Crystal record: TiTaRe3 (Fmm2)

TiTaRe3 was derived from TiTaW3 (Fmm2; itself made from W by substitution) by replacing W by Re.

Structure relaxed by r2SCAN in the program VASP. Relaxed separately: PBEsol (VASP) and the machine-learned potential MACE-MPA-0.

Computing times, on virtual CPUs of a shared AMD EPYC server
Method | k-points | One run
r2SCAN (VASP) | 14×14×14 | 5.1 min on 6 CPUs
PBEsol (VASP) | 14×14×14 | 3.1 min on 4 CPUs
mBEEF (VASP) | 14×14×14 | 14 min on 2 CPUs
r2SCAN+rVV10 (VASP) | 14×14×14 | 11 min on 2 CPUs
MACE-MPA-0 | n/a | under 1 s on 1 CPU
One run is the wall time to compute the 5-atom cell from scratch, at fixed geometry with those k-points, plus any analysis of its bands, orbitals and charges, which differs between methods.

The density of states is a broadened average over interpolated bands, and can be 20% or more from the value at the Fermi level itself.

Orthorhombic, Fmm2 (No. 42), with a = 3.125 Å, b = 4.521 Å, c = 21.887 Å
Ti 4a (0, 0, 0.7990)
Ta 4a (0, 0, 0.9997)
Re 4a (0, 0, 0.6024), 4a (0, 0, 0.2012), 4a (0, 0, 0.3977)

Formation energy (eV/atom): r2SCAN gives −0.214, PBEsol gives −0.162, MACE-MPA-0 gives −0.152
Volume per atom (Å³): r2SCAN gives 15.46, PBEsol gives 15.20, MACE-MPA-0 gives 15.64
Bulk modulus (GPa): MACE-MPA-0 gives 299
Density of states at E_F (states/eV per atom): r2SCAN gives 0.56, PBEsol gives 0.62

It has no band gap in r2SCAN, and the states at the Fermi level are mainly Re d.

At 0 K, MACE-MPA-0 finds no imaginary vibration in a supercell of 80 atoms.